Relaxed structures: HfZrSn2S8

In HfZrSn2S8, every Sn atom was replaced by Ti, Nb or W. Each began in the structure of HfZrSn2S8, and the atoms and the lattice relaxed within its symmetry.

HfZrTi2S8 (C2/m), relaxed in PBE (VASP):
{"group": "C2/m", "cell": {"a": 12.469, "b": 7.002, "c": 7.345, "beta": 125.68}, "sites": [["Hf", "2b", 0, 0.5, 0], ["S", "4i", 0.2478, 0, 0.2307], ["S", "4i", 0.2498, 0, 0.7667], ["S", "8j", 0.0073, 0.2471, 0.7594], ["Ti", "4e", 0.25, 0.25, 0], ["Zr", "2d", 0, 0.5, 0.5]]}

HfZrNb2S8 (C2/m), relaxed in PBE (VASP):
{"group": "C2/m", "cell": {"a": 12.518, "b": 6.939, "c": 7.382, "beta": 125.88}, "sites": [["Hf", "2b", 0, 0.5, 0], ["Nb", "4e", 0.25, 0.25, 0], ["S", "4i", 0.2478, 0, 0.2397], ["S", "4i", 0.2498, 0, 0.7574], ["S", "8j", 0.0043, 0.2454, 0.7568], ["Zr", "2d", 0, 0.5, 0.5]]}

HfZrW2S8 (C2/m), unstable to distortion according to a learned potential, relaxed in PBE (VASP):
{"group": "C2/m", "cell": {"a": 12.339, "b": 6.716, "c": 7.377, "beta": 126.51}, "sites": [["Hf", "2b", 0, 0.5, 0], ["S", "4i", 0.2419, 0, 0.2315], ["S", "4i", 0.2438, 0, 0.7537], ["S", "8j", 0.0032, 0.2387, 0.7558], ["W", "4e", 0.25, 0.25, 0], ["Zr", "2d", 0, 0.5, 0.5]]}

HfZrTi2S8 (C2/m), held on the lattice of HfZrSn2S8, relaxed in r2SCAN (VASP):
{"group": "C2/m", "cell": {"a": 12.803, "b": 7.343, "c": 7.339, "beta": 124.54}, "sites": [["Hf", "2b", 0, 0.5, 0], ["S", "4i", 0.2433, 0.5, 0.2218], ["S", "4i", 0.2459, 0.5, 0.7679], ["S", "8j", 0.0145, 0.2571, 0.7671], ["Ti", "4e", 0.25, 0.25, 0], ["Zr", "2d", 0, 0.5, 0.5]]}

HfZrTi2S8 (C2/m), held on the lattice of HfZrSn2S8, relaxed in PBE (VASP):
{"group": "C2/m", "cell": {"a": 12.908, "b": 7.423, "c": 7.359, "beta": 124.4}, "sites": [["Hf", "2b", 0, 0.5, 0], ["S", "4i", 0.2423, 0.5, 0.2197], ["S", "4i", 0.2444, 0.5, 0.7676], ["S", "8j", 0.0159, 0.2587, 0.768], ["Ti", "4e", 0.25, 0.25, 0], ["Zr", "2d", 0, 0.5, 0.5]]}
